Relaxed structures: SnSiO4

Biaxial strain was applied to SnSiO4 in the (010) plane. Positive strain is tensile. Indices refer to the conventional cell of the ordered crystal (Cmmm). On the tetragonal axes of the simpler crystal in which Si and Sn aren't told apart, (010) is of the type {110}. The atoms and the rest of the lattice relaxed, so that the only stress is the imposed one.

SnSiO4 (Cmmm), relaxed in OFR2 (VASP):
{"group": "Cmmm", "cell": {"a": 6.272, "b": 6.433, "c": 2.957}, "sites": [["O", "4g", 0.2192, 0.5, 0], ["O", "4j", 0, 0.1773, 0.5], ["Si", "2a", 0, 0, 0], ["Sn", "2c", 0, 0.5, 0.5]]}

SnSiO4 (Cmmm), +1% biaxial strain in the (010) plane, relaxed in r2SCAN (VASP):
{"group": "Cmmm", "cell": {"a": 6.317, "b": 6.412, "c": 2.98}, "sites": [["O", "4g", 0.2196, 0.5, 0], ["O", "4j", 0, 0.1773, 0.5], ["Si", "2a", 0, 0, 0], ["Sn", "2c", 0, 0.5, 0.5]]}

SnSiO4 (Cmmm), +1% biaxial strain in the (010) plane, relaxed in OFR2 (VASP):
{"group": "Cmmm", "cell": {"a": 6.334, "b": 6.418, "c": 2.987}, "sites": [["O", "4g", 0.219, 0.5, 0], ["O", "4j", 0, 0.1771, 0.5], ["Si", "2a", 0, 0, 0], ["Sn", "2c", 0, 0.5, 0.5]]}

SnSiO4 (Cmmm), +1% biaxial strain in the (010) plane, relaxed in WC (SIESTA):
{"group": "Cmmm", "cell": {"a": 6.359, "b": 6.455, "c": 3.023}, "sites": [["O", "4g", 0.2199, 0.5, 0], ["O", "4j", 0, 0.176, 0.5], ["Si", "2a", 0, 0, 0], ["Sn", "2c", 0, 0.5, 0.5]]}

SnSiO4 (Cmmm), +2% biaxial strain in the (010) plane, relaxed in r2SCAN (VASP):
{"group": "Cmmm", "cell": {"a": 6.379, "b": 6.399, "c": 3.009}, "sites": [["O", "4g", 0.2195, 0.5, 0], ["O", "4j", 0, 0.1772, 0.5], ["Si", "2a", 0, 0, 0], ["Sn", "2c", 0, 0.5, 0.5]]}

SnSiO4 (Cmmm), +2% biaxial strain in the (010) plane, relaxed in PBEsol (Quantum ESPRESSO):
{"group": "Cmmm", "cell": {"a": 6.398, "b": 6.407, "c": 3.013}, "sites": [["O", "4g", 0.2191, 0.5, 0], ["O", "4j", 0, 0.1767, 0.5], ["Si", "2a", 0, 0, 0], ["Sn", "2c", 0, 0.5, 0.5]]}

SnSiO4 (Cmmm), +2% biaxial strain in the (010) plane, relaxed in OFR2 (VASP):
{"group": "Cmmm", "cell": {"a": 6.397, "b": 6.405, "c": 3.016}, "sites": [["O", "4g", 0.2189, 0.5, 0], ["O", "4j", 0, 0.177, 0.5], ["Si", "2a", 0, 0, 0], ["Sn", "2c", 0, 0.5, 0.5]]}

SnSiO4 (Cmmm), +2% biaxial strain in the (010) plane, relaxed in WC (SIESTA):
{"group": "Cmmm", "cell": {"a": 6.422, "b": 6.444, "c": 3.053}, "sites": [["O", "4g", 0.2198, 0.5, 0], ["O", "4j", 0, 0.1758, 0.5], ["Si", "2a", 0, 0, 0], ["Sn", "2c", 0, 0.5, 0.5]]}

SnSiO4 (Cmmm), +3% biaxial strain in the (010) plane, relaxed in r2SCAN (VASP):
{"group": "Cmmm", "cell": {"a": 6.386, "b": 6.442, "c": 3.039}, "sites": [["O", "4h", 0.1771, 0, 0.5], ["O", "4i", 0, 0.2806, 0], ["Si", "2a", 0, 0, 0], ["Sn", "2c", 0, 0.5, 0.5]]}

SnSiO4 (Cmmm), +3% biaxial strain in the (010) plane, relaxed in PBEsol (Quantum ESPRESSO):
{"group": "Cmmm", "cell": {"a": 6.394, "b": 6.461, "c": 3.043}, "sites": [["O", "4h", 0.1766, 0, 0.5], ["O", "4i", 0, 0.281, 0], ["Si", "2a", 0, 0, 0], ["Sn", "2c", 0, 0.5, 0.5]]}

SnSiO4 (Cmmm), +3% biaxial strain in the (010) plane, relaxed in OFR2 (VASP):
{"group": "Cmmm", "cell": {"a": 6.392, "b": 6.46, "c": 3.046}, "sites": [["O", "4h", 0.1768, 0, 0.5], ["O", "4i", 0, 0.2812, 0], ["Si", "2a", 0, 0, 0], ["Sn", "2c", 0, 0.5, 0.5]]}

SnSiO4 (Cmmm), +3% biaxial strain in the (010) plane, relaxed in WC (SIESTA):
{"group": "Cmmm", "cell": {"a": 6.433, "b": 6.485, "c": 3.083}, "sites": [["O", "4h", 0.1757, 0, 0.5], ["O", "4i", 0, 0.2803, 0], ["Si", "2a", 0, 0, 0], ["Sn", "2c", 0, 0.5, 0.5]]}

SnSiO4 (Cmmm), +3% biaxial strain in the (010) plane, other dimensions held, relaxed in r2SCAN (VASP):
{"group": "Cmmm", "cell": {"a": 6.427, "b": 6.442, "c": 3.039}, "sites": [["O", "4h", 0.1769, 0, 0.5], ["O", "4i", 0, 0.2809, 0], ["Si", "2a", 0, 0, 0], ["Sn", "2c", 0, 0.5, 0.5]]}

SnSiO4 (Cmmm), +3% biaxial strain in the (010) plane, other dimensions held, relaxed in PBEsol (Quantum ESPRESSO):
{"group": "Cmmm", "cell": {"a": 6.435, "b": 6.461, "c": 3.043}, "sites": [["O", "4h", 0.1764, 0, 0.5], ["O", "4i", 0, 0.2813, 0], ["Si", "2a", 0, 0, 0], ["Sn", "2c", 0, 0.5, 0.5]]}

SnSiO4 (Cmmm), +3% biaxial strain in the (010) plane, other dimensions held, relaxed in OFR2 (VASP):
{"group": "Cmmm", "cell": {"a": 6.433, "b": 6.46, "c": 3.046}, "sites": [["O", "4h", 0.1766, 0, 0.5], ["O", "4i", 0, 0.2815, 0], ["Si", "2a", 0, 0, 0], ["Sn", "2c", 0, 0.5, 0.5]]}

SnSiO4 (Cmmm), +3% biaxial strain in the (010) plane, other dimensions held, relaxed in WC (SIESTA):
{"group": "Cmmm", "cell": {"a": 6.467, "b": 6.485, "c": 3.083}, "sites": [["O", "4h", 0.1755, 0, 0.5], ["O", "4i", 0, 0.2806, 0], ["Si", "2a", 0, 0, 0], ["Sn", "2c", 0, 0.5, 0.5]]}
